Relaxed structures: K2Hg2BiSb

Hydrostatic pressure was applied to K2Hg2BiSb. The atoms and the lattice relaxed at each pressure.

K2Hg2BiSb (P-6m2), at 1 GPa, relaxed in PBEsol (VASP):
{"group": "P-6m2", "cell": {"a": 4.856, "c": 9.746}, "sites": [["Bi", "1a", 0, 0, 0], ["Hg", "1b", 0, 0, 0.5], ["Hg", "1c", "1/3", "2/3", 0], ["K", "2i", "2/3", "1/3", 0.2561], ["Sb", "1d", "1/3", "2/3", 0.5]]}

K2Hg2BiSb (P-6m2), at 2 GPa, relaxed in PBEsol (VASP):
{"group": "P-6m2", "cell": {"a": 4.841, "c": 9.321}, "sites": [["Bi", "1a", 0, 0, 0], ["Hg", "1b", 0, 0, 0.5], ["Hg", "1c", "1/3", "2/3", 0], ["K", "2i", "2/3", "1/3", 0.2555], ["Sb", "1d", "1/3", "2/3", 0.5]]}

K2Hg2BiSb (P-6m2), at 3 GPa, relaxed in PBEsol (VASP) (doubtful):
{"group": "P-6m2", "cell": {"a": 4.834, "c": 8.921}, "sites": [["Bi", "1a", 0, 0, 0], ["Hg", "1b", 0, 0, 0.5], ["Hg", "1c", "1/3", "2/3", 0], ["K", "2i", "2/3", "1/3", 0.255], ["Sb", "1d", "1/3", "2/3", 0.5]]}
